Computed properties of RhNiAgTi3 (Amm2)

This crystal was derived from RhNiAgAl3 (Amm2; itself made from NiAl by substitution) by replacing Al by Ti.

Method
Structure relaxed by r2SCAN in the program VASP. Also run on that structure: RPA@r2SCAN (VASP). Relaxed separately: PBEsol (VASP) and the machine-learned potential MACE-MPA-0.

Computing times, on virtual CPUs of a shared Intel Xeon server
Method | k-points | One run
r2SCAN (VASP) | 12×9×9 | 3.3 min on 16 CPUs
PBEsol (VASP) | 12×9×9 | 4.7 min on 2 CPUs
RPA@r2SCAN (VASP) | n/a | 2.4 h on 16 CPUs
MACE-MPA-0 | n/a | under 1 s on 1 CPU
One run is the wall time to compute the 6-atom cell from scratch, at fixed geometry with those k-points, plus any analysis of its bands, orbitals and charges, which differs between methods. The RPA's time for a cell covers about twenty starts of its program, on the primitive cell and several k-meshes, which count as one run.

A machine-learned potential finds that this structure, once disturbed, distorts and gains at least 34 meV per atom. The properties listed below are for a state with no moment on Ni. The RPA's numerical error is about 5 meV per atom in a crystal with a clear gap and 15 in one without, or at times three times that, so it doesn't resolve smaller differences. Its formation energies count from magnetic elements whose own energies can be 0.1 to 0.2 eV per atom off. The density of states is a broadened average over interpolated bands, and can be 20% or more from the value at the Fermi level itself.

Structure
The crystal is orthorhombic (Amm2). Its primitive cell in POSCAR format:
RhNiAgTi3
1.0
2.9316 0 0
0 2.2853 6.7377
0 -2.2853 6.7377
Ti Ni Rh Ag
3 1 1 1
Direct
0 0.9908 0.9908
0 0.3224 0.3224
0 0.6833 0.6833
0.5 0.8431 0.8431
0.5 0.1554 0.1554
0.5 0.505 0.505

Properties
Property | r2SCAN | PBEsol | RPA@r2SCAN | MACE-MPA-0
Formation energy (eV/atom) | −0.292 | −0.305 | −0.269 | −0.307
Volume per atom (Å³) | 15.05 | 14.68 | n/a | 15.27
Density of states at E_F (states/eV per atom) | 1.23 | 1.29 | n/a | n/a

It has no band gap in r2SCAN, and the states at the Fermi level are mainly Ti d.

Stability
At 0 K, MACE-MPA-0 finds it unstable, with imaginary vibration at the zone centre (down to 72i cm⁻¹).